Relaxed structures: GaAlSb2

Biaxial strain was applied to GaAlSb2 in the (001) plane. Positive strain is tensile. The atoms and the rest of the lattice relaxed, so that the only stress is the imposed one.

GaAlSb2 (P-4m2), +0.75% biaxial strain in the (001) plane, relaxed in PBEsol (VASP):
{"group": "P-4m2", "cell": {"a": 4.379, "c": 6.089}, "sites": [["Al", "1c", 0.5, 0.5, 0.5], ["Ga", "1a", 0, 0, 0], ["Sb", "2g", 0, 0.5, 0.2484]]}

GaAlSb2 (P-4m2), +0.75% biaxial strain in the (001) plane, relaxed in LDA (CP2K):
{"group": "P-4m2", "cell": {"a": 4.335, "c": 6.027}, "sites": [["Al", "1c", 0.5, 0.5, 0.5], ["Ga", "1a", 0, 0, 0], ["Sb", "2g", 0, 0.5, 0.2492]]}

GaAlSb2 (P-4m2), +1.5% biaxial strain in the (001) plane, relaxed in PBEsol (VASP):
{"group": "P-4m2", "cell": {"a": 4.411, "c": 6.043}, "sites": [["Al", "1c", 0.5, 0.5, 0.5], ["Ga", "1a", 0, 0, 0], ["Sb", "2g", 0, 0.5, 0.2486]]}

GaAlSb2 (P-4m2), +1.5% biaxial strain in the (001) plane, relaxed in LDA (CP2K):
{"group": "P-4m2", "cell": {"a": 4.367, "c": 5.984}, "sites": [["Al", "1c", 0.5, 0.5, 0.5], ["Ga", "1a", 0, 0, 0], ["Sb", "2g", 0, 0.5, 0.2493]]}

GaAlSb2 (P-4m2), +2.25% biaxial strain in the (001) plane, relaxed in PBEsol (VASP):
{"group": "P-4m2", "cell": {"a": 4.444, "c": 5.997}, "sites": [["Al", "1c", 0.5, 0.5, 0.5], ["Ga", "1a", 0, 0, 0], ["Sb", "2g", 0, 0.5, 0.2488]]}

GaAlSb2 (P-4m2), +2.25% biaxial strain in the (001) plane, relaxed in LDA (CP2K):
{"group": "P-4m2", "cell": {"a": 4.399, "c": 5.94}, "sites": [["Al", "1c", 0.5, 0.5, 0.5], ["Ga", "1a", 0, 0, 0], ["Sb", "2g", 0, 0.5, 0.2495]]}

GaAlSb2 (P-4m2), +2.25% biaxial strain in the (001) plane, other dimensions held, relaxed in PBEsol (VASP):
{"group": "P-4m2", "cell": {"a": 4.444, "c": 6.133}, "sites": [["Al", "1c", 0.5, 0.5, 0.5], ["Ga", "1a", 0, 0, 0], ["Sb", "2g", 0, 0.5, 0.2487]]}

GaAlSb2 (P-4m2), +2.25% biaxial strain in the (001) plane, other dimensions held, relaxed in LDA (CP2K):
{"group": "P-4m2", "cell": {"a": 4.399, "c": 6.07}, "sites": [["Al", "1c", 0.5, 0.5, 0.5], ["Ga", "1a", 0, 0, 0], ["Sb", "2g", 0, 0.5, 0.2493]]}
